Computed properties of Sc2Co3PtAg2 (Fmmm)

Sc2Co3PtAg2 was derived from ScPt2Ag (P4/mmm) by replacing 75% of the Pt by Co in an ordered pattern.

How was it computed?
We optimised the atoms and lattice with plane-wave r2SCAN, keeping the symmetry. For comparison we relaxed it with PBEsol and the machine-learned potential PET-OMat-S.

Computing times, on virtual CPUs of a shared AMD EPYC server
Method | k-points | One run
r2SCAN | 9×9×9 | 2.1 min on 2 CPUs
PBEsol | 9×9×9 | 2.2 min on 1 CPU
r2SCAN+rVV10 | 9×9×9 | 84 s on 2 CPUs
PET-OMat-S | n/a | under 1 s on 1 CPU
PBEsol+DMFT (w2dynamics) | 8×8×8 | not given
One run is the wall time to compute the 8-atom cell from scratch, at fixed geometry with those k-points, plus any analysis of its bands, orbitals and charges, which differs between methods. DMFT's k-points and times are for primitive cells, which can have fewer atoms, and one run covers its bands and all the iterations of its loop.

A machine-learned potential finds that this structure, once disturbed, distorts and gains at least 6 meV per atom. r2SCAN tends to overstate a metal's moments. Bulk Sc2Co3PtAg2 was computed with parallel spins. At its relaxed geometry under PBEsol, the lower of two antiparallel starts ends about 55 meV per magnetic atom higher, and no other order was tried. That test may not hold for r2SCAN, which finds much larger moments.

Where are the atoms?
data_Sc2Co3PtAg2
_symmetry_space_group_name_H-M 'Fmmm'
_symmetry_Int_Tables_number 69
_cell_length_a 7.801
_cell_length_b 7.85
_cell_length_c 7.886
_cell_angle_alpha 90
_cell_angle_beta 90
_cell_angle_gamma 90
loop_
_atom_site_label
_atom_site_fract_x
_atom_site_fract_y
_atom_site_fract_z
Sc1 0.25 0.25 0
Ag1 0 0.25 0.25
Pt1 0 0 0
Co1 0 0 0.5
Co2 0.25 0 0.25

What is known of its stability?
At 0 K, r2SCAN finds no imaginary vibration at the zone centre, though PBEsol finds it unstable, with imaginary vibration at the zone centre (down to 56i cm⁻¹).

What does the calculation predict?
Method | Formation energy (eV/atom) | Spin moment per atom (μB) | Volume per atom (Å³) | Bulk modulus (GPa)
r2SCAN | −0.176 | 0.36 | 15.09 | n/a
PBEsol | −0.196 | 0.31 | 14.40 | 156
PET-OMat-S | −0.193 | n/a | 15.16 | 126

It has no band gap in r2SCAN. Dynamical mean-field theory (PBEsol+DMFT in w2dynamics; U = 7.3 eV and J = 0.88 eV on Co d) describes the paramagnet at 600 K. Such results depend on U and J. The paramagnet is a Fermi liquid. It has a mass enhancement of 2.5 and unscreened d moments of up to 0.8 μB.